Relaxed structures: BaSe

One point defect at a time was put into BaSe: Ba vacancy; H interstitial. The perfect cell has 32 atoms. Its lattice was held, and the atoms relaxed.

A neutral Ba vacancy in BaSe (Fm-3m), 32-atom cell, spin-polarized, relaxed in PBEsol (Quantum ESPRESSO):
{"group": "Im-3m", "cell": {"a": 13.115}, "sites": [["Ba", "6b", 0, 0, 0.5], ["Ba", "24h", 0, 0.2481, 0.2481], ["Se", "8c", 0.25, 0.25, 0.25], ["Se", "12d", 0, 0.25, 0.5], ["Se", "12e", 0, 0, 0.26]]}

A neutral H interstitial in BaSe (Fm-3m), 32-atom cell, spin-polarized, relaxed in PBEsol (Quantum ESPRESSO):
{"group": "I-43m", "cell": {"a": 13.115}, "sites": [["Ba", "8c", 0.1224, 0.1224, 0.1224], ["Ba", "24g", 0.1236, 0.3744, 0.3744], ["H", "2a", 0, 0, 0], ["Se", "8c", 0.1274, 0.1274, 0.8726], ["Se", "24g", 0.1244, 0.1244, 0.3739]]}
